Relaxed structures: In2AlAsSb2

Hydrostatic pressure was applied to In2AlAsSb2. The atoms and the lattice relaxed at each pressure.

In2AlAsSb2 (P3m1), at 2 GPa, relaxed in PBEsol (VASP):
{"group": "P3m1", "cell": {"a": 4.377, "c": 10.677}, "sites": [["Al", "1b", "1/3", "2/3", 0.3212], ["As", "1b", "1/3", "2/3", 0.0933], ["In", "1a", 0, 0, 0.0188], ["In", "1c", "2/3", "1/3", 0.6593], ["Sb", "1a", 0, 0, 0.7583], ["Sb", "1c", "2/3", "1/3", 0.3991]]}

In2AlAsSb2 (P3m1), at 4 GPa, relaxed in PBEsol (VASP):
{"group": "P3m1", "cell": {"a": 4.331, "c": 10.565}, "sites": [["Al", "1b", "1/3", "2/3", 0.3214], ["As", "1b", "1/3", "2/3", 0.093], ["In", "1a", 0, 0, 0.0191], ["In", "1c", "2/3", "1/3", 0.6589], ["Sb", "1a", 0, 0, 0.7587], ["Sb", "1c", "2/3", "1/3", 0.3989]]}

In2AlAsSb2 (P3m1), at 6 GPa, relaxed in PBEsol (VASP):
{"group": "P3m1", "cell": {"a": 4.291, "c": 10.466}, "sites": [["Al", "1b", "1/3", "2/3", 0.3215], ["As", "1b", "1/3", "2/3", 0.0928], ["In", "1a", 0, 0, 0.0194], ["In", "1c", "2/3", "1/3", 0.6585], ["Sb", "1a", 0, 0, 0.7591], ["Sb", "1c", "2/3", "1/3", 0.3986]]}
